Relaxed structures: FeNi4

The outermost plane of Ni on both faces of a (100) film of FeNi4 was replaced by Co, Pd or Pt. The film has 10 atoms in its cell. They relaxed, at the in-plane lattice that an earlier step gave it.

A (100) film of FeNi4, about 7 Å thick ({211} on the underlying cubic axes), spin-polarized, relaxed in PBEsol (VASP):
10
Lattice="6.0354 0 0 0 2.4531 0 0 0 19.395" pbc="T T F"
Ni 2.993 1.227 6.615
Ni 1.007 0 7.252
Fe 5.029 1.227 7.855
Ni 3.012 0 8.655
Ni 0.98 1.227 9.371
Ni 5.025 0 10.024
Ni 2.993 1.227 10.74
Fe 0.976 0 11.54
Ni 4.998 1.227 12.143
Ni 3.012 0 12.78

A (100) film of FeNi4, about 7 Å thick ({211} on the underlying cubic axes), with Co for the outermost Ni, spin-polarized, relaxed in PBEsol (VASP):
10
Lattice="6.0354 0 0 0 2.4531 0 0 0 19.1659" pbc="T T F"
Co 2.998 1.227 6.5
Ni 1.02 0 7.145
Fe 5.026 1.227 7.728
Ni 3.008 0 8.515
Ni 0.987 1.227 9.267
Ni 5.018 0 9.898
Ni 2.997 1.227 10.651
Fe 0.979 0 11.438
Ni 4.985 1.227 12.021
Co 3.007 0 12.666

A (100) film of FeNi4, about 7 Å thick ({211} on the underlying cubic axes), with Pd for the outermost Ni, spin-polarized, relaxed in PBEsol (VASP):
10
Lattice="6.0354 0 0 0 2.4531 0 0 0 19.1659" pbc="T T F"
Pd 3.036 1.227 6.268
Ni 0.965 0 7.142
Fe 5.038 1.227 7.765
Ni 3.007 0 8.541
Ni 0.987 1.227 9.256
Ni 5.018 0 9.91
Ni 2.998 1.227 10.625
Fe 0.967 0 11.401
Ni 5.04 1.227 12.024
Pd 2.969 0 12.898

A (100) film of FeNi4, about 7 Å thick ({211} on the underlying cubic axes), with Pt for the outermost Ni, spin-polarized, relaxed in PBEsol (VASP):
10
Lattice="6.0354 0 0 0 2.4531 0 0 0 19.1659" pbc="T T F"
Pt 3.033 1.227 6.278
Ni 0.98 0 7.12
Fe 5.047 1.227 7.756
Ni 3.009 0 8.542
Ni 0.981 1.227 9.257
Ni 5.024 0 9.908
Ni 2.996 1.227 10.624
Fe 0.958 0 11.41
Ni 5.025 1.227 12.046
Pt 2.972 0 12.888
